Nb3Mn8Zn (P3m1)

The starting structure is a calculated one, made by putting other elements into a structure from the Materials Project or the Crystallography Open Database and relaxing it with the learned potential PET-OMat.

How was it computed?
The geometry is from PBEsol (our DFT code, 420 eV cutoff) under symmetry constraints. Values from the hybrid HSE06 (our DFT code) and the machine-learned potential PET-OMat-S follow a separate relaxation.

Computing times, on virtual CPUs of a shared AMD EPYC server
Method | k-points | One run
PBEsol (our DFT code) | 8×8×4 | 45 s on 1 CPU
r2SCAN (GPAW) | 8×8×4 | not given
SCAN+rVV10 (VASP) | 8×8×4 | not given
HSE06 (our DFT code) | 8×8×4 | 1.7 min on 8 CPUs
HISS (our DFT code) | 8×8×4 | 2 min on 8 CPUs
PET-OMat-S | n/a | under 1 s on 1 CPU
PBEsol+DMFT (w2dynamics) | 8×8×4 | not given
One run is the wall time to compute the 12-atom cell from scratch, at fixed geometry with those k-points, plus any analysis of its bands, orbitals and charges, which differs between methods. DMFT's k-points and times are for primitive cells, which can have fewer atoms, and one run covers its bands and all the iterations of its loop.

The properties listed below are for a state with no moment on Mn. The formation energy's elemental references include antiferromagnetic fcc Mn. HSE06 tends to make a metal's bands too wide and its moments too large, so a GGA is often nearer to measurement. The density of states is a broadened average over interpolated bands, and can be 20% or more from the value at the Fermi level itself. A review of the runs doubts the density of states, as the average over energy may be far from the value at the Fermi level itself, and can even change the other way.

Where are the atoms?
The crystal is trigonal, P3m1 (No. 156), with a = 4.705 Å, c = 7.759 Å. Its sites are Mn 1c (2/3, 1/3, 0.432), 1c (2/3, 1/3, 0.944), 3d (0.0136, 0.5068, 0.192), 3d (0.3254, 0.1627, 0.694); Zn 1b (1/3, 2/3, 0.882); Nb 1a (0, 0, 0.999), 1a (0, 0, 0.378), 1b (1/3, 2/3, 0.522).

What is known of its stability?
At 0 K, PET-OMat-S finds no imaginary vibration in a supercell of 48 atoms.

What does the calculation predict?
Property | PBEsol | HSE06 | PET-OMat-S
Formation energy (eV/atom) | −0.173 | n/a | −0.146
Volume per atom (Å³) | 12.40 | 12.40 | 12.89
Bulk modulus (GPa) | n/a | n/a | 190
Density of states within 0.4 eV of E_F (states/eV per atom) | 1.17 | 0.63 | n/a

It has no band gap in PBEsol, and the states at the Fermi level are mainly Mn d. It has none in HSE06 or HISS either. Dynamical mean-field theory (PBEsol+DMFT in w2dynamics; U = 6 eV and J = 0.76 eV on Mn d; U = 3 eV and J = 0.48 eV on Nb d) describes the paramagnet at 600 K. Such results depend on U and J. The paramagnet is a Fermi liquid. It has a mass enhancement of 1.5 and no large unscreened d moment.